Relaxed structures: Sn3Ge3Cl16

A uniaxial stress strained Sn3Ge3Cl16 along [100]. Positive strain is tensile. Indices refer to the conventional cell of the ordered crystal (P1). The atoms and the rest of the lattice relaxed, so that the only stress is the imposed one.

Sn3Ge3Cl16 (P1), +1.5% uniaxial strain along [100], relaxed in r2SCAN+rVV10:
22
Lattice="0.035 1.0667 6.8634 -6.4243 -0.0283 0.0039 -0.0879 -14.1689 -7.0161" pbc="T T T"
Cl -1.217 -13.58 -5.148
Sn -3.716 -12.067 -4.278
Cl -6.03 -10.72 -4.208
Ge -3.203 -7.509 -3.331
Cl -2.83 -9.598 -2.794
Cl -5.113 -7.156 -2.194
Cl -2.078 -6.571 -1.619
Cl -2.017 -12.911 -1.411
Cl -3.636 -3.507 -0.855
Cl -6.031 -10.748 -0.748
Sn -6.068 -4.423 -0.594
Ge -0.125 -12.931 -0.26
Sn -0.435 -8.454 0.547
Cl -0.415 -2.2 0.53
Cl -2.832 -9.518 0.615
Cl -4.498 0.024 1.199
Cl -4.346 -6.522 1.622
Cl -1.303 -6.143 2.236
Cl -3.585 -3.404 2.703
Ge -2.843 -1.631 3.838
Cl -0.502 -2.469 4.028
Cl -5.259 0.532 4.976

Sn3Ge3Cl16 (P1), +1.5% uniaxial strain along [100], relaxed in rVV10:
22
Lattice="0.0392 1.0029 6.7728 -6.4646 0.0004 -0.004 -0.034 -14.148 -6.7956" pbc="T T T"
Cl -1.209 -13.569 -4.862
Sn -3.711 -11.887 -4.018
Cl -6.086 -10.607 -4.015
Ge -3.198 -7.184 -3.346
Cl -2.721 -9.38 -2.837
Cl -5.177 -7.135 -2.116
Cl -2.055 -6.475 -1.446
Cl -1.983 -13.073 -1.289
Cl -5.991 -10.823 -0.658
Cl -3.55 -3.445 -0.657
Sn -6.021 -4.551 -0.535
Ge -0.053 -13.1 -0.065
Cl -2.877 -9.649 0.546
Sn -0.453 -8.543 0.529
Cl -0.436 -2.288 0.625
Cl -4.509 -0.023 1.269
Cl -4.365 -6.567 1.481
Cl -1.236 -5.923 2.13
Cl -3.688 -3.631 2.817
Ge -2.789 -1.677 3.916
Cl -0.474 -2.544 3.978
Cl -5.254 0.407 4.863

Sn3Ge3Cl16 (P1), +3% uniaxial strain along [100], relaxed in r2SCAN+rVV10:
22
Lattice="0.0445 1.09 6.8671 -6.5192 -0.0349 -0.0037 -0.1088 -14.1438 -7.0715" pbc="T T T"
Cl -1.247 -13.558 -5.219
Sn -3.813 -12.053 -4.334
Cl -6.116 -10.711 -4.28
Ge -3.273 -7.518 -3.351
Cl -2.913 -9.608 -2.816
Cl -5.179 -7.16 -2.204
Cl -2.13 -6.558 -1.677
Cl -2.033 -12.899 -1.473
Cl -3.704 -3.507 -0.88
Cl -6.171 -10.702 -0.821
Sn -6.139 -4.412 -0.618
Ge -0.143 -12.873 -0.319
Sn -0.481 -8.401 0.512
Cl -0.377 -2.204 0.539
Cl -2.873 -9.462 0.587
Cl -4.578 0.052 1.188
Cl -4.4 -6.463 1.612
Cl -1.336 -6.171 2.21
Cl -3.598 -3.355 2.677
Ge -2.865 -1.596 3.829
Cl -0.517 -2.426 4.033
Cl -5.327 0.555 4.981

Sn3Ge3Cl16 (P1), +3% uniaxial strain along [100], relaxed in rVV10:
22
Lattice="0.0461 1.0061 6.7604 -6.56 -0.0015 -0.0098 -0.0443 -14.0679 -6.8022" pbc="T T T"
Cl -1.235 -13.492 -4.88
Sn -3.801 -11.818 -4.038
Cl -6.169 -10.541 -4.036
Ge -3.25 -7.126 -3.361
Cl -2.767 -9.331 -2.869
Cl -5.233 -7.104 -2.118
Cl -2.093 -6.441 -1.462
Cl -1.994 -13.006 -1.315
Cl -6.101 -10.749 -0.683
Cl -3.602 -3.423 -0.645
Sn -6.079 -4.541 -0.549
Ge -0.062 -13.023 -0.081
Cl -2.92 -9.598 0.515
Sn -0.5 -8.484 0.513
Cl -0.428 -2.29 0.63
Cl -4.597 -0.021 1.268
Cl -4.42 -6.515 1.464
Cl -1.269 -5.871 2.098
Cl -3.731 -3.596 2.82
Ge -2.803 -1.644 3.934
Cl -0.496 -2.523 3.978
Cl -5.333 0.407 4.856

Sn3Ge3Cl16 (P1), +4.5% uniaxial strain along [100], relaxed in r2SCAN+rVV10:
22
Lattice="0.0532 1.1111 6.8646 -6.6141 -0.0407 -0.011 -0.1264 -14.1251 -7.1146" pbc="T T T"
Cl -1.272 -13.54 -5.275
Sn -3.906 -12.042 -4.377
Cl -6.196 -10.703 -4.347
Ge -3.334 -7.52 -3.37
Cl -2.988 -9.609 -2.837
Cl -5.237 -7.157 -2.211
Cl -2.175 -6.547 -1.722
Cl -2.05 -12.898 -1.524
Cl -6.312 -10.67 -0.89
Cl -3.778 -3.517 -0.906
Sn -6.221 -4.406 -0.635
Ge -0.161 -12.829 -0.368
Sn -0.525 -8.363 0.473
Cl -2.909 -9.423 0.561
Cl -0.338 -2.204 0.556
Cl -4.656 0.079 1.179
Cl -4.443 -6.414 1.595
Cl -1.362 -6.187 2.183
Cl -3.609 -3.316 2.644
Ge -2.899 -1.568 3.823
Cl -0.542 -2.385 4.046
Cl -5.401 0.574 4.981

Sn3Ge3Cl16 (P1), +4.5% uniaxial strain along [100], relaxed in rVV10:
22
Lattice="0.0601 1.0124 6.7491 -6.6555 -0.0078 -0.0216 -0.0703 -13.9956 -6.8147" pbc="T T T"
Cl -1.272 -13.422 -4.903
Sn -3.906 -11.756 -4.07
Cl -6.264 -10.484 -4.077
Ge -3.309 -7.071 -3.382
Cl -2.821 -9.288 -2.917
Cl -5.295 -7.083 -2.121
Cl -2.136 -6.417 -1.486
Cl -2.013 -12.951 -1.344
Cl -6.223 -10.687 -0.726
Sn -6.133 -4.535 -0.563
Cl -3.653 -3.401 -0.63
Ge -0.078 -12.953 -0.102
Cl -2.975 -9.555 0.47
Sn -0.56 -8.431 0.484
Cl -0.414 -2.292 0.641
Cl -4.684 -0.02 1.259
Cl -4.478 -6.462 1.443
Cl -1.307 -5.815 2.055
Cl -3.774 -3.565 2.827
Cl -0.518 -2.5 3.988
Ge -2.811 -1.609 3.955
Cl -5.407 0.401 4.843

Sn3Ge3Cl16 (P1), +4.5% uniaxial strain along [100], other dimensions held, relaxed in r2SCAN+rVV10:
22
Lattice="0.031 1.057 6.8699 -6.6143 -0.0334 0.0096 -0.0932 -14.2308 -6.9944" pbc="T T T"
Cl -1.229 -13.639 -5.165
Sn -3.883 -12.142 -4.262
Cl -6.16 -10.773 -4.222
Ge -3.325 -7.617 -3.253
Cl -2.968 -9.697 -2.703
Cl -5.229 -7.251 -2.105
Cl -2.176 -6.579 -1.656
Cl -2.048 -13.034 -1.405
Cl -3.779 -3.499 -0.904
Cl -6.301 -10.809 -0.754
Sn -6.209 -4.394 -0.597
Ge -0.155 -12.96 -0.266
Cl -0.349 -2.196 0.532
Sn -0.526 -8.477 0.596
Cl -2.904 -9.558 0.694
Cl -4.656 0.093 1.179
Cl -4.433 -6.53 1.709
Cl -1.352 -6.366 2.293
Cl -3.619 -3.385 2.663
Ge -2.903 -1.631 3.817
Cl -0.544 -2.478 4.052
Cl -5.433 0.545 4.99

Sn3Ge3Cl16 (P1), +4.5% uniaxial strain along [100], other dimensions held, relaxed in rVV10:
22
Lattice="0.0348 1.0062 6.7896 -6.6557 -0.0017 0.0013 -0.034 -14.2453 -6.8056" pbc="T T T"
Cl -1.224 -13.644 -4.906
Sn -3.881 -12.076 -4.056
Cl -6.214 -10.689 -4.016
Ge -3.278 -7.437 -3.252
Cl -2.862 -9.574 -2.7
Cl -5.253 -7.16 -2.052
Cl -2.131 -6.546 -1.466
Cl -2.035 -13.064 -1.315
Cl -3.724 -3.45 -0.754
Cl -6.179 -10.869 -0.631
Sn -6.174 -4.494 -0.574
Ge -0.111 -13.125 -0.111
Sn -0.482 -8.579 0.597
Cl -0.472 -2.249 0.554
Cl -2.904 -9.672 0.662
Cl -4.689 -0.005 1.25
Cl -4.467 -6.608 1.605
Cl -1.325 -6.131 2.217
Cl -3.711 -3.534 2.73
Ge -2.838 -1.7 3.825
Cl -0.466 -2.614 3.954
Cl -5.473 0.449 4.872
